Relaxed structures: YIn3N4

In YIn3N4, one N atom in 16 (next to 4 In and 2 Y) was replaced by C, O or Si. All runs used one cell of 32 atoms, in which the atoms and the lattice relaxed.

C substituting for N (next to 4 In and 2 Y) in YIn3N4 (Pm-3m), 1 in 16, relaxed in LDA:
{"group": "I4/mmm", "cell": {"a": 9.356, "c": 9.371}, "sites": [["C", "2b", 0, 0, 0.5], ["In", "8f", 0.25, 0.25, 0.25], ["In", "8i", 0, 0.2521, 0], ["In", "8j", 0, 0.2481, 0.5], ["N", "2a", 0, 0, 0], ["N", "4c", 0, 0.5, 0], ["N", "8h", 0.2477, 0.2477, 0], ["N", "16n", 0, 0.2503, 0.248], ["Y", "4d", 0, 0.5, 0.25], ["Y", "4e", 0, 0, 0.2449]]}

O substituting for N (next to 4 In and 2 Y) in YIn3N4 (Pm-3m), 1 in 16, relaxed in LDA:
{"group": "I4/mmm", "cell": {"a": 9.406, "c": 9.307}, "sites": [["In", "8f", 0.25, 0.25, 0.25], ["In", "8i", 0, 0.2489, 0], ["In", "8j", 0, 0.2576, 0.5], ["N", "2a", 0, 0, 0], ["N", "4c", 0, 0.5, 0], ["N", "8h", 0.2489, 0.2489, 0.5], ["N", "16n", 0, 0.2491, 0.2533], ["O", "2b", 0, 0, 0.5], ["Y", "4d", 0, 0.5, 0.25], ["Y", "4e", 0, 0, 0.2503]]}

Si substituting for N (next to 4 In and 2 Y) in YIn3N4 (Pm-3m), 1 in 16, relaxed in LDA:
{"group": "I4/mmm", "cell": {"a": 9.438, "c": 9.599}, "sites": [["In", "8f", 0.25, 0.25, 0.25], ["In", "8i", 0, 0.2523, 0], ["In", "8j", 0, 0.2652, 0.5], ["N", "2a", 0, 0, 0], ["N", "4c", 0, 0.5, 0], ["N", "8h", 0.2429, 0.2429, 0], ["N", "16n", 0, 0.251, 0.2443], ["Si", "2b", 0, 0, 0.5], ["Y", "4d", 0, 0.5, 0.25], ["Y", "4e", 0, 0, 0.2248]]}
